Relaxed structures: Pb2BiTaO6

Biaxial strain was applied to Pb2BiTaO6 in the (100) plane. Positive strain is tensile. Indices refer to the conventional cell of the ordered crystal (C2/m). The atoms and the rest of the lattice relaxed, so that the only stress is the imposed one.

Pb2BiTaO6 (C2/m), relaxed in rev-vdW-DF2 (CP2K):
{"group": "C2/m", "cell": {"a": 10.192, "b": 5.944, "c": 6.162, "beta": 124.22}, "sites": [["Bi", "2c", 0, 0, 0.5], ["O", "4i", 0.2204, 0.5, 0.3125], ["O", "8j", 0.0613, 0.2628, 0.8403], ["Pb", "4i", 0.2444, 0, 0.2165], ["Ta", "2b", 0, 0.5, 0]]}

Pb2BiTaO6 (C2/m), -1% biaxial strain in the (100) plane, relaxed in PBEsol (VASP):
{"group": "C2/m", "cell": {"a": 10.09, "b": 5.813, "c": 6.028, "beta": 123.85}, "sites": [["Bi", "2c", 0, 0, 0.5], ["O", "4i", 0.2227, 0.5, 0.3198], ["O", "8j", 0.064, 0.26, 0.8398], ["Pb", "4i", 0.2455, 0, 0.2188], ["Ta", "2b", 0, 0.5, 0]]}

Pb2BiTaO6 (C2/m), -1% biaxial strain in the (100) plane, relaxed in rev-vdW-DF2 (CP2K):
{"group": "C2/m", "cell": {"a": 10.205, "b": 5.884, "c": 6.102, "beta": 123.73}, "sites": [["Bi", "2c", 0, 0, 0.5], ["O", "4i", 0.2199, 0.5, 0.313], ["O", "8j", 0.0617, 0.2623, 0.8399], ["Pb", "4i", 0.2447, 0, 0.2194], ["Ta", "2b", 0, 0.5, 0]]}

Pb2BiTaO6 (C2/m), -2% biaxial strain in the (100) plane, relaxed in PBEsol (VASP):
{"group": "C2/m", "cell": {"a": 10.093, "b": 5.754, "c": 5.968, "beta": 123.15}, "sites": [["Bi", "2c", 0, 0, 0.5], ["O", "4i", 0.2218, 0.5, 0.3185], ["O", "8j", 0.0648, 0.2594, 0.8394], ["Pb", "4i", 0.2455, 0, 0.221], ["Ta", "2b", 0, 0.5, 0]]}

Pb2BiTaO6 (C2/m), -2% biaxial strain in the (100) plane, relaxed in rev-vdW-DF2 (CP2K):
{"group": "C2/m", "cell": {"a": 10.214, "b": 5.825, "c": 6.04, "beta": 123.09}, "sites": [["Bi", "2c", 0, 0, 0.5], ["O", "4i", 0.219, 0.5, 0.3122], ["O", "8j", 0.0622, 0.2617, 0.8392], ["Pb", "4i", 0.2448, 0, 0.2215], ["Ta", "2b", 0, 0.5, 0]]}

Pb2BiTaO6 (C2/m), -3% biaxial strain in the (100) plane, relaxed in PBEsol (VASP):
{"group": "C2/m", "cell": {"a": 10.094, "b": 5.696, "c": 5.907, "beta": 122.32}, "sites": [["Bi", "2c", 0, 0, 0.5], ["O", "4i", 0.2204, 0.5, 0.3167], ["O", "8j", 0.0658, 0.2589, 0.8391], ["Pb", "4i", 0.2453, 0, 0.2226], ["Ta", "2b", 0, 0.5, 0]]}

Pb2BiTaO6 (C2/m), -3% biaxial strain in the (100) plane, relaxed in rev-vdW-DF2 (CP2K):
{"group": "C2/m", "cell": {"a": 10.221, "b": 5.765, "c": 5.979, "beta": 122.31}, "sites": [["Bi", "2c", 0, 0, 0.5], ["O", "4i", 0.2178, 0.5, 0.3109], ["O", "8j", 0.063, 0.2612, 0.8387], ["Pb", "4i", 0.2447, 0, 0.223], ["Ta", "2b", 0, 0.5, 0]]}

Pb2BiTaO6 (C2/m), -3% biaxial strain in the (100) plane, other dimensions held, relaxed in PBEsol (VASP):
{"group": "C2/m", "cell": {"a": 9.988, "b": 5.696, "c": 5.907, "beta": 123.62}, "sites": [["Bi", "2c", 0, 0, 0.5], ["O", "4i", 0.2238, 0.5, 0.3241], ["O", "8j", 0.0656, 0.2586, 0.8406], ["Pb", "4i", 0.2471, 0, 0.2262], ["Ta", "2b", 0, 0.5, 0]]}

Pb2BiTaO6 (C2/m), -3% biaxial strain in the (100) plane, other dimensions held, relaxed in rev-vdW-DF2 (CP2K):
{"group": "C2/m", "cell": {"a": 10.094, "b": 5.765, "c": 5.979, "beta": 123.39}, "sites": [["Bi", "2c", 0, 0, 0.5], ["O", "4i", 0.2208, 0.5, 0.3164], ["O", "8j", 0.0629, 0.2609, 0.8398], ["Pb", "4i", 0.2458, 0, 0.2257], ["Ta", "2b", 0, 0.5, 0]]}
